Relaxed structures: Cs2AuCl

Biaxial strain was applied to Cs2AuCl in the (001) plane. Positive strain is tensile. Indices refer to the conventional cell of the ordered crystal (Cmcm). The atoms and the rest of the lattice relaxed, so that the only stress is the imposed one.

Cs2AuCl (Cmcm), relaxed in HSE06 (our DFT code):
{"group": "Cmcm", "cell": {"a": 5.03, "b": 27.52, "c": 5.043}, "sites": [["Au", "4c", 0, 0.4676, 0.75], ["Cl", "4c", 0, 0.1896, 0.75], ["Cs", "4c", 0, 0.0644, 0.75], ["Cs", "4c", 0, 0.316, 0.75]]}

Cs2AuCl (Cmcm), relaxed in BEEF-vdW (VASP) (doubtful: it relaxed to a cell whose proportions differ from the given one's by over 8%):
{"group": "Cmcm", "cell": {"a": 4.947, "b": 28.191, "c": 5.419}, "sites": [["Au", "4c", 0, 0.449, 0.25], ["Cl", "4c", 0, 0.188, 0.25], ["Cs", "4c", 0, 0.0628, 0.25], ["Cs", "4c", 0, 0.3131, 0.25]]}

Cs2AuCl (Cmcm), -1.2% biaxial strain in the (001) plane, relaxed in HSE06 (our DFT code):
{"group": "Cmcm", "cell": {"a": 4.969, "b": 27.188, "c": 5.101}, "sites": [["Au", "4c", 0, 0.4665, 0.75], ["Cl", "4c", 0, 0.1897, 0.75], ["Cs", "4c", 0, 0.0642, 0.75], ["Cs", "4c", 0, 0.3165, 0.75]]}

Cs2AuCl (Cmcm), -1.2% biaxial strain in the (001) plane, relaxed in PBEsol (our DFT code):
{"group": "Cmcm", "cell": {"a": 4.877, "b": 26.421, "c": 4.895}, "sites": [["Au", "4c", 0, 0.4704, 0.75], ["Cl", "4c", 0, 0.1908, 0.75], ["Cs", "4c", 0, 0.0647, 0.75], ["Cs", "4c", 0, 0.3186, 0.75]]}

Cs2AuCl (Cmcm), -1.2% biaxial strain in the (001) plane, relaxed in r2SCAN (our DFT code):
{"group": "Cmcm", "cell": {"a": 4.947, "b": 26.833, "c": 5.014}, "sites": [["Au", "4c", 0, 0.4675, 0.25], ["Cl", "4c", 0, 0.1904, 0.25], ["Cs", "4c", 0, 0.0641, 0.25], ["Cs", "4c", 0, 0.3183, 0.25]]}

Cs2AuCl (Cmcm), -1.2% biaxial strain in the (001) plane, relaxed in BEEF-vdW (VASP) (doubtful: it relaxed to a cell whose proportions differ from the given one's by over 8%):
{"group": "Cmcm", "cell": {"a": 4.887, "b": 27.843, "c": 5.471}, "sites": [["Au", "4c", 0, 0.4498, 0.25], ["Cl", "4c", 0, 0.1879, 0.25], ["Cs", "4c", 0, 0.0623, 0.25], ["Cs", "4c", 0, 0.3135, 0.25]]}

Cs2AuCl (Cmcm), +1.2% biaxial strain in the (001) plane, relaxed in HSE06 (our DFT code):
{"group": "Cmcm", "cell": {"a": 5.09, "b": 27.848, "c": 4.992}, "sites": [["Au", "4c", 0, 0.4684, 0.25], ["Cl", "4c", 0, 0.1896, 0.25], ["Cs", "4c", 0, 0.0644, 0.25], ["Cs", "4c", 0, 0.3154, 0.25]]}

Cs2AuCl (Cmcm), +1.2% biaxial strain in the (001) plane, relaxed in PBEsol (our DFT code):
{"group": "Cmcm", "cell": {"a": 4.995, "b": 27.062, "c": 4.81}, "sites": [["Au", "4c", 0, 0.4711, 0.75], ["Cl", "4c", 0, 0.1901, 0.75], ["Cs", "4c", 0, 0.0644, 0.75], ["Cs", "4c", 0, 0.317, 0.75]]}

Cs2AuCl (Cmcm), +1.2% biaxial strain in the (001) plane, relaxed in r2SCAN (our DFT code):
{"group": "Cmcm", "cell": {"a": 5.067, "b": 27.485, "c": 4.906}, "sites": [["Au", "4c", 0, 0.4688, 0.25], ["Cl", "4c", 0, 0.1899, 0.25], ["Cs", "4c", 0, 0.0642, 0.25], ["Cs", "4c", 0, 0.317, 0.25]]}

Cs2AuCl (Cmcm), +1.2% biaxial strain in the (001) plane, relaxed in BEEF-vdW (VASP) (doubtful: it relaxed to a cell whose proportions differ from the given one's by over 8%):
{"group": "Cmcm", "cell": {"a": 5.006, "b": 28.52, "c": 5.371}, "sites": [["Au", "4c", 0, 0.4481, 0.75], ["Cl", "4c", 0, 0.1881, 0.75], ["Cs", "4c", 0, 0.0633, 0.75], ["Cs", "4c", 0, 0.3127, 0.75]]}

Cs2AuCl (Cmcm), +2.4% biaxial strain in the (001) plane, relaxed in HSE06 (our DFT code):
{"group": "Cmcm", "cell": {"a": 5.15, "b": 28.178, "c": 4.946}, "sites": [["Au", "4c", 0, 0.469, 0.25], ["Cl", "4c", 0, 0.1895, 0.25], ["Cs", "4c", 0, 0.0644, 0.25], ["Cs", "4c", 0, 0.3147, 0.25]]}

Cs2AuCl (Cmcm), +2.4% biaxial strain in the (001) plane, relaxed in PBEsol (our DFT code):
{"group": "Cmcm", "cell": {"a": 5.054, "b": 27.383, "c": 4.77}, "sites": [["Au", "4c", 0, 0.4714, 0.75], ["Cl", "4c", 0, 0.1898, 0.75], ["Cs", "4c", 0, 0.0642, 0.75], ["Cs", "4c", 0, 0.3162, 0.75]]}

Cs2AuCl (Cmcm), +2.4% biaxial strain in the (001) plane, relaxed in r2SCAN (our DFT code):
{"group": "Cmcm", "cell": {"a": 5.127, "b": 27.81, "c": 4.857}, "sites": [["Au", "4c", 0, 0.4693, 0.25], ["Cl", "4c", 0, 0.1897, 0.25], ["Cs", "4c", 0, 0.0641, 0.25], ["Cs", "4c", 0, 0.3163, 0.25]]}

Cs2AuCl (Cmcm), +2.4% biaxial strain in the (001) plane, relaxed in BEEF-vdW (VASP) (doubtful: it relaxed to a cell whose proportions differ from the given one's by over 8%):
{"group": "Cmcm", "cell": {"a": 5.065, "b": 28.858, "c": 5.323}, "sites": [["Au", "4c", 0, 0.4468, 0.75], ["Cl", "4c", 0, 0.1882, 0.75], ["Cs", "4c", 0, 0.0639, 0.75], ["Cs", "4c", 0, 0.3122, 0.75]]}

Cs2AuCl (Cmcm), +2.4% biaxial strain in the (001) plane, other dimensions held, relaxed in HSE06 (our DFT code):
{"group": "Cmcm", "cell": {"a": 5.15, "b": 28.178, "c": 5.045}, "sites": [["Au", "4c", 0, 0.469, 0.25], ["Cl", "4c", 0, 0.1893, 0.25], ["Cs", "4c", 0, 0.0639, 0.25], ["Cs", "4c", 0, 0.3146, 0.25]]}

Cs2AuCl (Cmcm), +2.4% biaxial strain in the (001) plane, other dimensions held, relaxed in PBEsol (our DFT code):
{"group": "Cmcm", "cell": {"a": 5.054, "b": 27.383, "c": 4.851}, "sites": [["Au", "4c", 0, 0.4722, 0.75], ["Cl", "4c", 0, 0.1896, 0.75], ["Cs", "4c", 0, 0.0638, 0.75], ["Cs", "4c", 0, 0.3161, 0.75]]}

Cs2AuCl (Cmcm), +2.4% biaxial strain in the (001) plane, other dimensions held, relaxed in r2SCAN (our DFT code):
{"group": "Cmcm", "cell": {"a": 5.127, "b": 27.81, "c": 4.958}, "sites": [["Au", "4c", 0, 0.4696, 0.25], ["Cl", "4c", 0, 0.1895, 0.25], ["Cs", "4c", 0, 0.0635, 0.25], ["Cs", "4c", 0, 0.3162, 0.25]]}

Cs2AuCl (Cmcm), +2.4% biaxial strain in the (001) plane, other dimensions held, relaxed in BEEF-vdW (VASP) (doubtful: it relaxed to a cell whose proportions differ from the given one's by over 8%):
{"group": "Cmcm", "cell": {"a": 5.065, "b": 28.858, "c": 5.417}, "sites": [["Au", "4c", 0, 0.4457, 0.75], ["Cl", "4c", 0, 0.1881, 0.75], ["Cs", "4c", 0, 0.0638, 0.75], ["Cs", "4c", 0, 0.3119, 0.75]]}
